Monoclinic Cr8C7P from first principles

This crystal was built from CrB (Cmcm) by replacing B by P, then replacing 87.5% of the P by C in an ordered pattern.

Method
r2SCAN: meta-GGA DFT (VASP), gave the structure
PBEsol: plane-wave DFT (VASP), relaxed for itself

Computing times, on virtual CPUs of a shared Intel Xeon server
Method | k-points | One run
r2SCAN (VASP) | 6×6×6 | not given
r2SCAN (GPAW) | 6×6×6 | 19 min on 8 CPUs
PBEsol (VASP) | 6×6×6 | not given
mBEEF (VASP) | 6×6×6 | not given
One run is the wall time to compute the 16-atom cell from scratch, at fixed geometry with those k-points, plus any analysis of its bands, orbitals and charges, which differs between methods.

The properties listed below are for a state with no moment on Cr. The formation energy's elemental references include diamond-cubic C and orthorhombic P. The density of states is a broadened average over interpolated bands, and can be 20% or more from the value at the Fermi level itself.

Structure
Monoclinic, C2 (No. 5), with a = 7.490 Å, b = 7.203 Å, c = 5.418 Å, β = 111.0°
C 4c (0.260, 0.283, 0.379), 4c (0.249, 0.773, 0.121), 4c (0.003, 0.472, 0.247), 2a (0, 0.981, 0)
P 2b (0, 0.960, 1/2)
Cr 4c (0.261, 0.005, 0.369), 4c (0.248, 0.496, 0.110), 4c (0.005, 0.742, 0.224), 2a (0, 0.255, 0), 2b (0, 0.264, 1/2)

Stability
In r2SCAN it is unstable against its elements.

Properties
Property | r2SCAN | PBEsol
Formation energy (eV/atom) | 0.437 | 0.198
Volume per atom (Å³) | 8.53 | 8.31
Density of states within 0.4 eV of E_F (states/eV per atom) | 0.57 | 0.59

It has no band gap in r2SCAN, and the states at the Fermi level are mainly Cr d. The machine-learned potential MACE-MPA-0 has no result, as it relaxes the crystal to another structure.